Computed properties of YScZr (P3m1)

The starting structure is a calculated one from the Alexandria database (agm004110583).

Method
We optimised the atoms and lattice with plane-wave PBEsol in our DFT code, keeping the symmetry. For comparison we relaxed it with the hybrid HSE06 (our DFT code).

Computing times, on virtual CPUs of a shared Intel Xeon server
Method | k-points | One run
PBEsol (our DFT code) | 14×14×5 | 37 s on 1 CPU
r2SCAN (our DFT code) | 14×14×5 | 78 s on 1 CPU
HSE06 (our DFT code) | 11×11×4 | 88 s on 2 CPUs
One run is the wall time to compute the 3-atom cell from scratch, at fixed geometry with those k-points, plus any analysis of its bands, orbitals and charges, which differs between methods.

The plasma energy is the unscreened one, from the bands' slopes on the Fermi surface, which was sampled on a fine grid of its own, and not on the k-mesh. It is not the plasmon's energy, which is shifted by transitions between bands. Among metals that have been measured, Drude fits to optical data mostly come within 10% of such values for simple and noble metals. They are up to about 40% lower for transition metals and their compounds, and lower still for strongly correlated ones. The mean over directions is a root mean square, and can be far from the value in any one direction: here the values in the basal plane and along c differ by a factor of up to 1.6. The resistivity is only the part that phonons cause in a perfect, ordered crystal, by the Boltzmann equation with harmonic phonons and no thermal expansion. ABINIT's is scaled to our DFT code's PBEsol plasma energy. In tests, half of 74 compounds measured 1.1 to 2 times r2SCAN's value, or 1.2 to 2.1 times PBEsol's, in part from their defects. A quarter measured more, carbides often several times as much, and a few about a third less than was computed. With a mean free path under about 3 nm a real metal's resistivity begins to saturate. That is left out, and may be why PBEsol puts titanium's and vanadium's about 25% high. The mean over directions is the inverse of the mean conductivity, and is near a polycrystal's value. HSE06 tends to make a metal's bands too wide and its moments too large, so a GGA is often nearer to measurement.

Structure
The crystal is trigonal, P3m1 (No. 156), with a = 3.283 Å, c = 8.067 Å. Its sites are Sc 1b (1/3, 2/3, 0.360); Y 1a (0, 0, 0.000); Zr 1c (2/3, 1/3, 0.668).

Properties
Method | Formation energy (eV/atom) | Volume per atom (Å³) | Resistivity from phonons at 300 K (mean over directions), in μΩ cm | Drude plasma energy (mean over directions), in eV
PBEsol | 0.078 | 25.10 | 83.5 | 3.30
HSE06 | 0.122 | 26.95 | n/a | n/a

It has no band gap in PBEsol, and the states at the Fermi level are mainly Sc d, Zr d and Y d. It has none in HSE06 either. RPA@r2SCAN in the program VASP has no result, as it didn't converge within the allowed steps.

Stability
At 0 K, PBEsol finds no imaginary vibration in a supercell of 150 atoms, though r2SCAN in our DFT code finds an imaginary vibration in a supercell of 432 atoms, which may only come from too few k-points. In PBEsol it is unstable against its elements.